Trigonal Ga7Sb2As5 from first principles

Ga7Sb2As5 was modelled from In7P2As5 (R3m; itself made from InAs by substitution) by replacing In by Ga, then replacing P by Sb.

Method
The geometry is from PBE (VASP, 520 eV cutoff) under symmetry constraints. Values from the machine-learned potential SevenNet-l3i5 follow a separate relaxation.

Computing times, on virtual CPUs of a shared server
Method | k-points | One run
PBE (VASP) | 7×7×7 | 2.9 min on 8 CPUs
SevenNet-l3i5 | n/a | under 1 s on 1 CPU
One run is the wall time to compute the 14-atom cell from scratch, at fixed geometry with those k-points, plus any analysis of its bands, orbitals and charges, which differs between methods.

Properties
Property | Method and value
Formation energy (eV/atom) | PBE gives −0.266, SevenNet-l3i5 gives −0.269
Volume per atom (Å³) | PBE gives 25.56, SevenNet-l3i5 gives 25.34
Bulk modulus (GPa) | SevenNet-l3i5 gives 54

It has no band gap in PBE. mBJ in the program VASP has no result, as it failed a test of convergence.

Experiment
The measured band gap is 1.02 eV at 295 K (Ahmad et al., 2017; on samples of about this composition whose sites are disordered), while PBE gives 0.00 eV.

Stability
At 0 K, SevenNet-l3i5 finds no imaginary vibration in a supercell of 56 atoms.

Structure
data_Ga7Sb2As5
_symmetry_space_group_name_H-M 'R3m'
_symmetry_Int_Tables_number 160
_cell_length_a 4.166
_cell_length_b 4.166
_cell_length_c 71.421
_cell_angle_alpha 90
_cell_angle_beta 90
_cell_angle_gamma 120
loop_
_atom_site_label
_atom_site_fract_x
_atom_site_fract_y
_atom_site_fract_z
Sb1 0 0 0.9997
Sb2 0 0 0.1434
As1 0 0 0.2841
As2 0 0 0.5714
As3 0 0 0.8587
As4 0 0 0.4278
As5 0 0 0.7151
Ga1 0 0 0.3189
Ga2 0 0 0.6064
Ga3 0 0 0.8937
Ga4 0 0 0.181
Ga5 0 0 0.4626
Ga6 0 0 0.75
Ga7 0 0 0.0373